Tetragonal Ti2InZn from first principles

Ti2InZn was built from Ti2InAl (P4/mmm) by replacing Al by Zn.

The geometry is from r2SCAN (our DFT code, 500 eV cutoff) under symmetry constraints. Values from PBEsol (our DFT code) follow a separate relaxation.

Computing times, on virtual CPUs of a shared AMD EPYC server
Method | k-points | One run
r2SCAN (our DFT code) | 13×13×5 | 34 s on 1 CPU
PBEsol (our DFT code) | 13×13×5 | 21 s on 1 CPU
LAK (VASP) | 13×13×5 | not given
MS1 (VASP) | 13×13×5 | not given
HSE06 (our DFT code) | 11×11×4 | 47 s on 2 CPUs
HSEsol (our DFT code) | 11×11×4 | 45 s on 2 CPUs
RPA@r2SCAN (VASP) | n/a | not given
One run is the wall time to compute the 4-atom cell from scratch, at fixed geometry with those k-points, plus any analysis of its bands, orbitals and charges, which differs between methods. The RPA's time for a cell covers about twenty starts of its program, on the primitive cell and several k-meshes, which count as one run.

The plasma energy is the unscreened one, from the bands' slopes on the Fermi surface, which was sampled on a fine grid of its own, and not on the k-mesh. It is not the plasmon's energy, which is shifted by transitions between bands. Among metals that have been measured, Drude fits to optical data mostly come within 10% of such values for simple and noble metals. They are up to about 40% lower for transition metals and their compounds, and lower still for strongly correlated ones. The mean over directions is a root mean square. The resistivity is only the part that phonons cause in a perfect, ordered crystal, by the Boltzmann equation with harmonic phonons and no thermal expansion. In tests, half of 74 compounds measured 1.1 to 2 times r2SCAN's value, or 1.2 to 2.1 times PBEsol's, in part from their defects. A quarter measured more, carbides often several times as much, and a few about a third less than was computed. The mean over directions is the inverse of the mean conductivity, and is near a polycrystal's value.

Property | Method and value
Formation energy (eV/atom) | r2SCAN gives −0.226, PBEsol gives −0.211
Volume per atom (Å³) | r2SCAN gives 17.06, PBEsol gives 16.62
Resistivity from phonons at 300 K (mean over directions), in μΩ cm | r2SCAN gives 45.4, PBEsol gives 32.4
Drude plasma energy (mean over directions), in eV | r2SCAN gives 3.52, PBEsol gives 3.58

It has no band gap in r2SCAN, and the states at the Fermi level are mainly Ti d. It has none in HSE06 or HSEsol either.

At 0 K, r2SCAN finds no imaginary vibration in a supercell of 200 atoms. The RPA's numerical error is about 5 meV per atom in a crystal with a clear gap and 15 in one without, or at times three times that, so it doesn't resolve smaller differences. In RPA@r2SCAN (VASP), at the r2SCAN geometry, this crystal's formation energy from the elements is −0.197 eV/atom.

The crystal is tetragonal (P4/mmm). Its primitive cell in POSCAR format:
Ti2InZn
1.0
2.8955 0 0
0 2.8955 0
0 0 8.1414
Zn Ti In
1 2 1
Direct
0.5 0.5 0.5
0 0 0.2741
0 0 0.7259
0.5 0.5 0